Relaxed structures: NbW4

One point defect at a time was put into NbW4: Nb-on-W antisite (next to 4 Nb and 4 W); W vacancy (next to 8 W). The perfect cell has 25 atoms. Its lattice was held, and the atoms relaxed.

A neutral Nb-on-W antisite (next to 4 Nb and 4 W) in NbW4 (I4/mmm), 25-atom cell, relaxed in r2SCAN (VASP):
{"group": "I4", "cell": {"a": 7.138, "c": 16.018}, "sites": [["Nb", "2a", 0, 0, 0.1977], ["Nb", "2a", 0, 0, 0.8], ["Nb", "8c", 0.1007, 0.3011, 0.3005], ["W", "2a", 0, 0, 0.4034], ["W", "2a", 0, 0, 0.6002], ["W", "2a", 0, 0, 0.9995], ["W", "8c", 0.0995, 0.3001, 0.4999], ["W", "8c", 0.0996, 0.2998, 0.6971], ["W", "8c", 0.0997, 0.3001, 0.9027], ["W", "8c", 0.1008, 0.3012, 0.0996]]}

A neutral Nb-on-W antisite (next to 4 Nb and 4 W) in NbW4 (I4/mmm), 25-atom cell, relaxed in PBEsol (VASP):
{"group": "I4", "cell": {"a": 7.095, "c": 15.922}, "sites": [["Nb", "2a", 0, 0, 0.198], ["Nb", "2a", 0, 0, 0.8], ["Nb", "8c", 0.1006, 0.3009, 0.3004], ["W", "2a", 0, 0, 0.4031], ["W", "2a", 0, 0, 0.6002], ["W", "2a", 0, 0, 0.9995], ["W", "8c", 0.0995, 0.2998, 0.6974], ["W", "8c", 0.0995, 0.3001, 0.4999], ["W", "8c", 0.0997, 0.3001, 0.9024], ["W", "8c", 0.1007, 0.301, 0.0997]]}

A neutral W vacancy (next to 8 W) in NbW4 (I4/mmm), 25-atom cell, relaxed in r2SCAN (VASP):
{"group": "I4", "cell": {"a": 7.138, "c": 16.018}, "sites": [["Nb", "2a", 0, 0, 0.3996], ["Nb", "8c", 0.1011, 0.3008, 0.9], ["W", "2a", 0, 0, 0.0052], ["W", "2a", 0, 0, 0.5992], ["W", "2a", 0, 0, 0.7982], ["W", "8c", 0.0984, 0.2962, 0.2952], ["W", "8c", 0.0996, 0.3008, 0.5032], ["W", "8c", 0.0997, 0.2966, 0.1011], ["W", "8c", 0.1012, 0.3005, 0.7]]}

A neutral W vacancy (next to 8 W) in NbW4 (I4/mmm), 25-atom cell, relaxed in PBEsol (VASP):
{"group": "I4", "cell": {"a": 7.095, "c": 15.922}, "sites": [["Nb", "2a", 0, 0, 0.3998], ["Nb", "8c", 0.101, 0.3009, 0.8998], ["W", "2a", 0, 0, 0.0044], ["W", "2a", 0, 0, 0.5994], ["W", "2a", 0, 0, 0.7984], ["W", "8c", 0.0987, 0.2962, 0.2956], ["W", "8c", 0.0994, 0.3009, 0.503], ["W", "8c", 0.1001, 0.2966, 0.101], ["W", "8c", 0.1008, 0.3005, 0.7001]]}
